Relaxed structures: NbN

In NbN, one Nb atom in 18 was replaced by La or Lu. All runs used one cell of 36 atoms, in which the atoms and the lattice relaxed.

La substituting for Nb in NbN (P-6m2), 1 in 18, relaxed in r2SCAN:
{"group": "R3m", "cell": {"a": 8.96, "c": 17.379}, "sites": [["La", "3a", 0, 0, 0.0005], ["N", "9b", 0.2145, 0.4291, 0.7565], ["N", "9b", 0.215, 0.4299, 0.5769], ["N", "9b", 0.221, 0.1105, 0.4162], ["N", "9b", 0.2214, 0.4427, 0.4161], ["N", "9b", 0.2218, 0.1109, 0.5832], ["N", "9b", 0.222, 0.444, 0.9178], ["Nb", "3a", 0, 0, 0.1699], ["Nb", "3a", 0, 0, 0.3335], ["Nb", "3a", 0, 0, 0.4996], ["Nb", "3a", 0, 0, 0.6664], ["Nb", "3a", 0, 0, 0.8307], ["Nb", "18c", 0.0007, 0.3351, 0.1666], ["Nb", "18c", 0.0065, 0.3344, 0.3333]]}

La substituting for Nb in NbN (P-6m2), 1 in 18, relaxed in PBEsol:
{"group": "R3m", "cell": {"a": 8.902, "c": 17.253}, "sites": [["La", "3a", 0, 0, 0.0005], ["N", "9b", 0.2144, 0.4287, 0.7562], ["N", "9b", 0.2148, 0.4296, 0.5773], ["N", "9b", 0.2209, 0.1104, 0.4163], ["N", "9b", 0.2215, 0.443, 0.4163], ["N", "9b", 0.2215, 0.1108, 0.5832], ["N", "9b", 0.2221, 0.4442, 0.9176], ["Nb", "3a", 0, 0, 0.1696], ["Nb", "3a", 0, 0, 0.3335], ["Nb", "3a", 0, 0, 0.4996], ["Nb", "3a", 0, 0, 0.6665], ["Nb", "3a", 0, 0, 0.831], ["Nb", "18c", 0.0008, 0.3351, 0.1666], ["Nb", "18c", 0.006, 0.3345, 0.3333]]}

Lu substituting for Nb in NbN (P-6m2), 1 in 18, relaxed in r2SCAN:
{"group": "R3m", "cell": {"a": 8.9, "c": 17.256}, "sites": [["Lu", "3a", 0, 0, 0.0001], ["N", "9b", 0.2196, 0.4391, 0.5802], ["N", "9b", 0.2196, 0.4392, 0.7532], ["N", "9b", 0.2218, 0.1109, 0.4165], ["N", "9b", 0.2218, 0.4436, 0.4164], ["N", "9b", 0.2221, 0.4443, 0.9169], ["N", "9b", 0.2222, 0.1111, 0.5834], ["Nb", "3a", 0, 0, 0.1672], ["Nb", "3a", 0, 0, 0.3334], ["Nb", "3a", 0, 0, 0.4999], ["Nb", "3a", 0, 0, 0.6666], ["Nb", "3a", 0, 0, 0.8329], ["Nb", "18c", 0.0009, 0.3336, 0.5], ["Nb", "18c", 0.0025, 0.334, 0.3333]]}

Lu substituting for Nb in NbN (P-6m2), 1 in 18, relaxed in PBEsol:
{"group": "R3m", "cell": {"a": 8.843, "c": 17.14}, "sites": [["Lu", "3a", 0, 0, 0.0001], ["N", "9b", 0.2194, 0.4388, 0.5803], ["N", "9b", 0.2194, 0.4388, 0.753], ["N", "9b", 0.2218, 0.1109, 0.4165], ["N", "9b", 0.2219, 0.4438, 0.4165], ["N", "9b", 0.222, 0.111, 0.5833], ["N", "9b", 0.2221, 0.4442, 0.9169], ["Nb", "3a", 0, 0, 0.1671], ["Nb", "3a", 0, 0, 0.3334], ["Nb", "3a", 0, 0, 0.4999], ["Nb", "3a", 0, 0, 0.6666], ["Nb", "3a", 0, 0, 0.833], ["Nb", "18c", 0.0008, 0.3335, 0.5], ["Nb", "18c", 0.0023, 0.3341, 0.3333]]}
